Computed properties of VMoSe3Te (P3m1)

VMoSe3Te was built from WMoSe3Te (P3m1; itself made from MoSe2 by substitution) by replacing W by V.

How was it computed?
VASP relaxed the cell in rev-vdW-DF2, with PBE PAW potentials (V_sv, Se, Mo_sv, Te), a 500 eV cutoff, Gaussian smearing of 0.1 eV. That geometry also served for r2SCAN (VASP) and LDA (GPAW).

Computing times, on virtual CPUs of a shared server
Method | k-points | One run
rev-vdW-DF2 (VASP) | 12×12×3 | not given
LDA (GPAW) | 12×12×3 | 4.2 min on 2 CPUs
r2SCAN (VASP) | 12×12×3 | not given
One run is the wall time to compute the 6-atom cell from scratch, at fixed geometry with those k-points, plus any analysis of its bands, orbitals and charges, which differs between methods.

The density of states is a broadened average over interpolated bands, and can be 20% or more from the value at the Fermi level itself. The spins were started parallel, and another order may lie lower.

What does the calculation predict?
Property | rev-vdW-DF2 | r2SCAN | LDA
Formation energy (eV/atom) | −0.578 | n/a | n/a
Spin moment per atom (μB) | 0.14 | 0.17 | 0.10
Volume per atom (Å³) | 21.36 | n/a | n/a
Density of states at E_F (states/eV per atom) | 0.33 | 0.16 | 0.46

It has no band gap in rev-vdW-DF2.

Where are the atoms?
The crystal is trigonal (P3m1). Its primitive cell in JSON:
{"lattice_angstrom": [[3.3766, 0.0, 0.0], [-1.6883, 2.9242, 0.0], [0.0, 0.0, 12.9818]], "species": ["Se", "Se", "Se", "Mo", "Te", "V"], "fractional": [[0.3333, 0.6667, 0.8874], [0.6667, 0.3333, 0.3664], [0.6667, 0.3333, 0.1235], [0.6667, 0.3333, 0.7621], [0.3333, 0.6667, 0.616], [0.3333, 0.6667, 0.2447]]}